Crystal record: Sc5InN6 (P2/m)

The starting structure is that of ScN (Fm-3m), with 1/6 of the Sc replaced by In in one ordered arrangement.

We optimised the atoms and lattice with plane-wave PBEsol in Quantum ESPRESSO, keeping the symmetry. We then ran the hybrid HSEsol (VASP) on the result. For comparison we relaxed it with the machine-learned potential PET-MAD-S 1.6.

Computing times, on virtual CPUs of a shared server
Method | k-points | One run
PBEsol (Quantum ESPRESSO) | 5×9×4 | 3.2 min on 8 CPUs
TPSS (VASP) | 5×9×4 | not given
HSEsol (VASP) | 3×5×2 | not given
PET-MAD-S 1.6 | n/a | under 1 s on 1 CPU
One run is the wall time to compute the 12-atom cell from scratch, at fixed geometry with those k-points, plus any analysis of its bands, orbitals and charges, which differs between methods.

The crystal is monoclinic (P2/m). Its primitive cell in JSON:
{"lattice_angstrom": [[5.5085, 0.0, -0.0149], [0.0, 3.1853, 0.0], [-0.0211, 0.0, 7.7788]], "species": ["N", "N", "N", "N", "N", "N", "Sc", "Sc", "Sc", "Sc", "Sc", "In"], "fractional": [[0.6722, 0.0, 0.174], [0.5, 0.5, 0.5], [0.3278, 0.0, 0.826], [0.1562, 0.5, 0.171], [0.0, 0.0, 0.5], [0.8438, 0.5, 0.829], [0.0, 0.0, 0.0], [0.8331, 0.5, 0.3342], [0.6681, 0.0, 0.6655], [0.3319, 0.0, 0.3345], [0.1669, 0.5, 0.6658], [0.5, 0.5, 0.0]]}

Band gap (eV): PBEsol gives 0.45, HSEsol gives 1.47
Formation energy (eV/atom): PBEsol gives −1.707, PET-MAD-S 1.6 gives −1.841
Volume per atom (Å³): PBEsol gives 11.37, PET-MAD-S 1.6 gives 11.51
Bulk modulus (GPa): PET-MAD-S 1.6 gives 192

In PBEsol the gap is direct; the valence edge is mainly N p; the conduction edge is mainly Sc d.

At 0 K, PET-MAD-S 1.6 finds no imaginary vibration in a supercell of 24 atoms.